Relaxed structures: ScAu6Zn

The Sc and Zn atoms of ScAu6Zn were arranged in different patterns on the sites that they share. All patterns used one cell of 24 atoms with 6 of these sites, and the atoms and the lattice relaxed.

ScAu6Zn (C2/m), P4/mmm order, relaxed in PBEsol:
{"group": "C2/m", "cell": {"a": 8.225, "b": 8.209, "c": 4.016, "beta": 90.08}, "sites": [["Au", "4e", 0.25, 0.25, 0], ["Au", "4h", 0, 0.2524, 0.5], ["Au", "4i", 0.2475, 0.5, 0.5003], ["Sc", "2a", 0, 0, 0], ["Zn", "2b", 0, 0.5, 0]]}
